Relaxed structures: MgCdTe2

In MgCdTe2, one Mg atom in 8 (site 1 of 2) was replaced by In or Bi. All runs used one cell of 32 atoms, in which the atoms and the lattice relaxed.

In substituting for Mg (site 1 of 2) in MgCdTe2 (R3m), 1 in 8, relaxed in r2SCAN:
{"group": "R3m", "cell": {"a": 9.259, "c": 45.26}, "sites": [["Cd", "3a", 0, 0, 0.7506], ["Cd", "3a", 0, 0, 0.9992], ["Cd", "9b", 0.0002, 0.5001, 0.9996], ["Cd", "9b", 0.0018, 0.5009, 0.7496], ["In", "3a", 0, 0, 0.5001], ["Mg", "3a", 0, 0, 0.2494], ["Mg", "9b", 0.002, 0.501, 0.5007], ["Mg", "9b", 0.1681, 0.3362, 0.5833], ["Te", "3a", 0, 0, 0.0616], ["Te", "3a", 0, 0, 0.3114], ["Te", "3a", 0, 0, 0.5659], ["Te", "3a", 0, 0, 0.8138], ["Te", "9b", 0, 0.5, 0.3117], ["Te", "9b", 0.0001, 0.5001, 0.5627], ["Te", "9b", 0.016, 0.508, 0.8125], ["Te", "9b", 0.1668, 0.3336, 0.3958]]}

In substituting for Mg (site 1 of 2) in MgCdTe2 (R3m), 1 in 8, relaxed in PBEsol:
{"group": "R3m", "cell": {"a": 9.191, "c": 44.898}, "sites": [["Cd", "3a", 0, 0, 0.7502], ["Cd", "3a", 0, 0, 0.9994], ["Cd", "9b", 0.0001, 0.5001, 0.9997], ["Cd", "9b", 0.0013, 0.5006, 0.7493], ["In", "3a", 0, 0, 0.4997], ["Mg", "3a", 0, 0, 0.2498], ["Mg", "9b", 0.0026, 0.5013, 0.5007], ["Mg", "9b", 0.168, 0.336, 0.5836], ["Te", "3a", 0, 0, 0.0617], ["Te", "3a", 0, 0, 0.312], ["Te", "3a", 0, 0, 0.5652], ["Te", "3a", 0, 0, 0.8132], ["Te", "9b", 0.0003, 0.5001, 0.3122], ["Te", "9b", 0.0143, 0.5071, 0.8122], ["Te", "9b", 0.1667, 0.3334, 0.8962], ["Te", "9b", 0.1668, 0.3337, 0.3958]]}

Bi substituting for Mg (site 1 of 2) in MgCdTe2 (R3m), 1 in 8, spin-polarized, relaxed in r2SCAN:
{"group": "R3m", "cell": {"a": 9.291, "c": 45.195}, "sites": [["Bi", "3a", 0, 0, 0.5158], ["Cd", "3a", 0, 0, 0.0031], ["Cd", "3a", 0, 0, 0.2489], ["Cd", "9b", 0.0001, 0.5001, 0.9995], ["Cd", "9b", 0.1703, 0.3405, 0.584], ["Mg", "3a", 0, 0, 0.7497], ["Mg", "9b", 0.1702, 0.3403, 0.8299], ["Mg", "9b", 0.1714, 0.3428, 0.0833], ["Te", "3a", 0, 0, 0.1852], ["Te", "3a", 0, 0, 0.4379], ["Te", "3a", 0, 0, 0.6873], ["Te", "3a", 0, 0, 0.9405], ["Te", "9b", 0.1668, 0.3335, 0.2697], ["Te", "9b", 0.1675, 0.3349, 0.7685], ["Te", "9b", 0.1683, 0.3365, 0.0213], ["Te", "9b", 0.1868, 0.3735, 0.5211]]}

Bi substituting for Mg (site 1 of 2) in MgCdTe2 (R3m), 1 in 8, spin-polarized, relaxed in PBEsol:
{"group": "R3m", "cell": {"a": 9.217, "c": 44.835}, "sites": [["Bi", "3a", 0, 0, 0.5147], ["Cd", "3a", 0, 0, 0.003], ["Cd", "3a", 0, 0, 0.2495], ["Cd", "9b", 0.1667, 0.3335, 0.3326], ["Cd", "9b", 0.1699, 0.3398, 0.5843], ["Mg", "3a", 0, 0, 0.7495], ["Mg", "9b", 0.1707, 0.3414, 0.8299], ["Mg", "9b", 0.1717, 0.3434, 0.0831], ["Te", "3a", 0, 0, 0.186], ["Te", "3a", 0, 0, 0.4393], ["Te", "3a", 0, 0, 0.6869], ["Te", "3a", 0, 0, 0.9405], ["Te", "9b", 0.1669, 0.3337, 0.2697], ["Te", "9b", 0.1677, 0.3353, 0.7682], ["Te", "9b", 0.1685, 0.3371, 0.0209], ["Te", "9b", 0.187, 0.3739, 0.5215]]}
